Relaxed structures: GeSiO4

A uniaxial stress strained GeSiO4 along [100]. Positive strain is tensile. The atoms and the rest of the lattice relaxed, so that the only stress is the imposed one.

GeSiO4 (I-4), -1% uniaxial strain along [100], relaxed in PBE (VASP):
{"group": "C2", "cell": {"a": 7.089, "b": 7.54, "c": 4.997, "beta": 134.8}, "sites": [["Ge", "2a", 0, 0.9995, 0], ["O", "4c", 0.1287, 0.1298, 0.3891], ["O", "4c", 0.2392, 0.3703, 0.868], ["Si", "2b", 0, 0.2504, 0.5]]}

GeSiO4 (I-4), -2% uniaxial strain along [100], relaxed in PBE (VASP):
{"group": "C2", "cell": {"a": 7.039, "b": 7.575, "c": 4.947, "beta": 134.61}, "sites": [["Ge", "2a", 0, 0.9989, 0], ["O", "4c", 0.1316, 0.13, 0.3918], ["O", "4c", 0.2391, 0.3702, 0.8709], ["Si", "2b", 0, 0.2507, 0.5]]}

GeSiO4 (I-4), -3% uniaxial strain along [100], relaxed in PBE (VASP):
{"group": "C2", "cell": {"a": 6.989, "b": 7.61, "c": 4.896, "beta": 134.41}, "sites": [["Ge", "2a", 0, 0.9984, 0], ["O", "4c", 0.1344, 0.1302, 0.3944], ["O", "4c", 0.239, 0.3701, 0.8738], ["Si", "2b", 0, 0.251, 0.5]]}

GeSiO4 (I-4), -3% uniaxial strain along [100], other dimensions held, relaxed in PBE (VASP):
{"group": "C2", "cell": {"a": 7.032, "b": 7.506, "c": 4.896, "beta": 134.13}, "sites": [["Ge", "2a", 0, 0.0026, 0], ["O", "4c", 0.1343, 0.8701, 0.874], ["O", "4c", 0.2384, 0.6294, 0.6032], ["Si", "2b", 0, 0.7483, 0.5]]}
